TaCr3Mo2N6 (P3m1)

TaCr3Mo2N6 was derived from TaW3Mo2P6 (P3m1; itself made from MoP by substitution) by replacing P by N, then replacing W by Cr.

Structure relaxed by r2SCAN in the program VASP. Relaxed separately: PBEsol (VASP) and the machine-learned potential MACE-MPA-0.

Computing times, on virtual CPUs of a shared Intel Xeon server
Method | k-points | One run
r2SCAN (VASP) | 14×14×2 | not given
r2SCAN (GPAW) | 14×14×2 | 5.7 min on 8 CPUs
PBEsol (VASP) | 14×14×2 | not given
LAK (VASP) | 14×14×2 | not given
MACE-MPA-0 | n/a | under 1 s on 1 CPU
One run is the wall time to compute the 12-atom cell from scratch, at fixed geometry with those k-points, plus any analysis of its bands, orbitals and charges, which differs between methods.

The properties listed below are for a state with no moment on Cr. The density of states is a broadened average over interpolated bands, and can be 20% or more from the value at the Fermi level itself.

data_TaCr3Mo2N6
_symmetry_space_group_name_H-M 'P3m1'
_symmetry_Int_Tables_number 156
_cell_length_a 2.814
_cell_length_b 2.814
_cell_length_c 16.229
_cell_angle_alpha 90
_cell_angle_beta 90
_cell_angle_gamma 120
loop_
_atom_site_label
_atom_site_fract_x
_atom_site_fract_y
_atom_site_fract_z
N1 0.3333 0.6667 0.9193
N2 0.3333 0.6667 0.7623
N3 0.3333 0.6667 0.5825
N4 0.3333 0.6667 0.4091
N5 0.3333 0.6667 0.2495
N6 0.3333 0.6667 0.0774
Mo1 0 0 0.4946
Mo2 0 0 0.1634
Ta1 0 0 0.6737
Cr1 0 0 0.9964
Cr2 0 0 0.8424
Cr3 0 0 0.3294

Formation energy (eV/atom): r2SCAN gives −0.537, PBEsol gives −0.704, MACE-MPA-0 gives −0.488
Volume per atom (Å³): r2SCAN gives 9.28, PBEsol gives 9.08, MACE-MPA-0 gives 9.45
Bulk modulus (GPa): MACE-MPA-0 gives 321
Density of states within 0.4 eV of E_F (states/eV per atom): r2SCAN gives 0.70, PBEsol gives 0.65

It has no band gap in r2SCAN, and the states at the Fermi level are mainly Cr d.

At 0 K, MACE-MPA-0 finds no imaginary vibration in a supercell of 48 atoms.